Relaxed structures: Cu2As

Films of Cu2As with (001) faces were cut to different thicknesses. Each has the bulk's composition, and bare surfaces. The in-plane lattice was held at the bulk's, and all atoms relaxed.

Cu2As (P4/nmm), relaxed in PBE (VASP):
{"group": "P4/nmm", "origin": 2, "cell": {"a": 3.824, "c": 5.936}, "sites": [["As", "2c", 0.25, 0.25, 0.2885], ["Cu", "2a", 0.25, 0.75, 0], ["Cu", "2c", 0.25, 0.25, 0.7005]]}

The (001) surface of Cu2As (P4/nmm), 5.9 Å film, relaxed in PBE (VASP):
6
Lattice="3.8243 0 0 0 3.8243 0 0 0 16.5554" pbc="T T F"
As 1.912 0 6.411
Cu 0 1.912 6.597
Cu 0 0 8.278
Cu 1.912 1.912 8.278
Cu 1.912 0 9.959
As 0 1.912 10.145

The (001) surface of Cu2As (P4/nmm), 11.9 Å film, relaxed in PBE (VASP):
12
Lattice="3.8243 0 0 0 3.8243 0 0 0 22.4911" pbc="T T F"
As 1.912 0 6.422
Cu 0 1.912 6.558
Cu 0 0 8.259
Cu 1.912 1.912 8.259
Cu 1.912 0 10.039
As 0 1.912 9.985
As 1.912 0 12.506
Cu 0 1.912 12.452
Cu 0 0 14.232
Cu 1.912 1.912 14.232
Cu 1.912 0 15.933
As 0 1.912 16.069

The (001) surface of Cu2As (P4/nmm), 17.8 Å film, relaxed in PBE (VASP):
18
Lattice="3.8243 0 0 0 3.8243 0 0 0 28.4267" pbc="T T F"
As 1.912 0 6.421
Cu 0 1.912 6.546
Cu 0 0 8.249
Cu 1.912 1.912 8.249
Cu 1.912 0 10.015
As 0 1.912 9.98
Cu 0 1.912 12.428
As 1.912 0 12.49
Cu 0 0 14.213
Cu 1.912 1.912 14.213
As 0 1.912 15.937
Cu 1.912 0 15.999
As 1.912 0 18.446
Cu 0 1.912 18.412
Cu 0 0 20.178
Cu 1.912 1.912 20.178
Cu 1.912 0 21.881
As 0 1.912 22.006
